Relaxed structures: LiAlO2

The amount of Mg in LiAlO2 was varied, by putting it in place of one Li atom in cells of 64, 32 and 16 atoms. In each cell the atoms and the lattice relaxed.

Mg substituting for Li in LiAlO2 (P41212), 6.25% Mg, relaxed in PBEsol:
64
Lattice="5.1845 5.1845 6.2759 -5.2019 5.2134 -6.2854 -5.1959 -5.1959 6.2949" pbc="T T T"
O -4.354 4.148 -3.275
O -6.721 3.462 -1.704
O -1.525 3.453 -1.693
O -1.536 8.653 -1.706
Al -6.889 1.697 -1.61
Al -1.683 1.686 -1.571
Li -3.579 3.582 -1.571
Al -1.695 6.892 -1.533
O -8.65 1.539 -1.437
O -3.451 1.528 -1.449
O -3.459 6.724 -1.439
O -6.046 1.081 -0.154
O -0.859 1.086 -0.126
O -0.855 6.276 -0.12
Al -4.253 0.906 -0.02
Li -0.986 4.236 0.007
O -4.145 4.357 0.132
O -3.751 1.755 1.445
Mg -6.802 1.609 1.576
Li -1.651 1.634 1.575
Al -3.542 3.527 1.569
Li -1.647 6.835 1.567
O -1.772 3.659 1.698
O -4.338 -1.072 3.02
O -4.359 4.135 3.013
O 0.83 4.11 3.009
Al -0.921 -0.917 3.14
Al -0.942 4.273 3.133
Li 0.951 6.174 3.126
Al -6.099 -0.94 3.173
Li -4.162 0.937 3.168
Li 0.924 0.963 3.17
O -6.274 0.853 3.306
O -1.094 0.851 3.273
O -1.089 6.042 3.253
O -1.533 3.448 4.576
Li -3.56 -1.626 4.723
Al -1.691 1.682 4.714
Li -3.576 3.567 4.714
Li 1.617 3.552 4.705
O -3.456 1.524 4.852
O -0.86 1.085 6.155
Al -4.294 -4.289 6.269
Li -0.972 -0.932 6.258
Al -4.281 0.934 6.295
Al 0.909 0.912 6.288
Li -0.946 4.154 6.261
Li 4.213 4.216 6.289
O -4.119 -0.838 6.419
O 1.064 4.329 6.408
O -4.144 4.35 6.415
O -3.626 -3.457 7.714
O 1.511 1.739 7.724
O -3.668 1.763 7.73
Al -3.552 -1.652 7.862
Li -1.643 1.642 7.854
Al -3.535 3.533 7.859
Al 1.672 3.504 7.852
O -1.748 -1.578 8.009
O -1.763 3.742 7.983
O 3.436 3.665 7.98
Li 0.96 0.963 9.415
Al -0.916 -0.91 9.454
O -1.095 0.851 9.554

Mg substituting for Li in LiAlO2 (P41212), 12.5% Mg, relaxed in PBEsol:
32
Lattice="-5.2427 5.2427 0 -5.2099 -5.2099 0.0156 5.217 -0.0257 6.304" pbc="T T T"
O -9.388 -0.817 0.15
O -4.141 -0.834 0.133
O -3.639 -3.453 1.443
O -3.743 1.787 1.449
Al -3.568 -1.646 1.586
Mg -6.848 1.634 1.586
Li -1.665 1.66 1.578
Al -3.571 3.566 1.578
O -1.762 -1.575 1.729
O -7.001 -1.471 1.722
O -4.38 -1.074 3.038
O 0.845 -1.069 3.022
Al -6.151 -0.942 3.184
Al -0.921 -0.918 3.173
Li -4.206 0.958 3.174
Li 0.937 0.969 3.169
O -1.106 0.85 3.272
O -6.312 0.855 3.32
O -1.525 -1.765 4.601
O -1.551 3.454 4.605
Li 1.637 -1.655 4.723
Al -1.711 1.685 4.705
Al -1.682 -3.529 4.771
Li -3.585 -1.634 4.752
O -3.475 1.528 4.874
O 1.758 1.52 4.854
O -0.847 -4.134 6.204
O -0.853 1.072 6.156
Li -0.955 -1.035 6.301
Li 4.244 -0.967 6.291
Al -4.322 0.924 6.303
Al 0.945 0.911 6.291

Mg substituting for Li in LiAlO2 (P41212), 25% Mg, relaxed in PBEsol:
16
Lattice="5.2779 -0.0271 -0.0104 -0.0271 5.2779 -0.0104 -0.0125 -0.0125 6.3639" pbc="T T T"
O 1.046 4.433 0.114
O 1.557 1.801 1.435
Mg 3.618 1.627 1.581
Al 1.622 3.622 1.581
O 3.444 3.687 1.727
O 0.812 4.198 3.047
Li 0.99 0.949 3.214
Al 4.315 4.283 3.184
O 4.156 0.802 3.326
O 3.71 3.451 4.62
Al 3.549 1.683 4.763
Li 1.631 3.601 4.763
O 1.781 1.522 4.905
O 4.43 1.076 6.199
Al 0.949 0.917 6.342
Li 4.284 4.242 6.311
